Relaxed structures: MgSiAs2

In MgSiAs2, every As atom was replaced by P or Sb. Each began in the structure of MgSiAs2, and the atoms and the lattice relaxed within its symmetry.

MgSiAs2 (Pna21), relaxed in TPSS (VASP):
{"group": "Pna2_1", "cell": {"a": 6.886, "b": 8.375, "c": 6.636}, "sites": [["As", "4a", 0.0532, 0.1107, 0.358], ["As", "4a", 0.1007, 0.6426, 0.3925], ["Mg", "4a", 0.0911, 0.6197, 0.996], ["Si", "4a", 0.0702, 0.1263, 0.9995]]}

MgSiP2 (Pna21), relaxed in PBEsol (VASP):
{"group": "Pna2_1", "cell": {"a": 6.548, "b": 8.051, "c": 6.324}, "sites": [["Mg", "4a", 0.0889, 0.6191, 0.9949], ["P", "4a", 0.0501, 0.1081, 0.356], ["P", "4a", 0.1022, 0.6461, 0.3953], ["Si", "4a", 0.0695, 0.126, 0.9998]]}

MgSiSb2 (Pna21), relaxed in PBEsol (VASP):
{"group": "Pna2_1", "cell": {"a": 7.47, "b": 8.958, "c": 7.192}, "sites": [["Mg", "4a", 0.0911, 0.6193, 0.9975], ["Sb", "4a", 0.0588, 0.1141, 0.3605], ["Sb", "4a", 0.1011, 0.6387, 0.3883], ["Si", "4a", 0.07, 0.1271, 0.9997]]}

MgSiSb2 (Pna21), relaxed in TPSS (VASP):
{"group": "Pna2_1", "cell": {"a": 7.538, "b": 9.021, "c": 7.247}, "sites": [["Mg", "4a", 0.0906, 0.6206, 0.9976], ["Sb", "4a", 0.0599, 0.1129, 0.36], ["Sb", "4a", 0.1017, 0.6382, 0.389], ["Si", "4a", 0.0697, 0.1276, 0.9994]]}

MgSiP2 (Pna21), held on the lattice of MgSiAs2, relaxed in PBEsol (VASP):
{"group": "Pna2_1", "cell": {"a": 6.838, "b": 8.332, "c": 6.596}, "sites": [["Mg", "4a", 0.0923, 0.6218, 0.9965], ["P", "4a", 0.0511, 0.1048, 0.3521], ["P", "4a", 0.1067, 0.6472, 0.3987], ["Si", "4a", 0.0672, 0.1262, 0.9988]]}
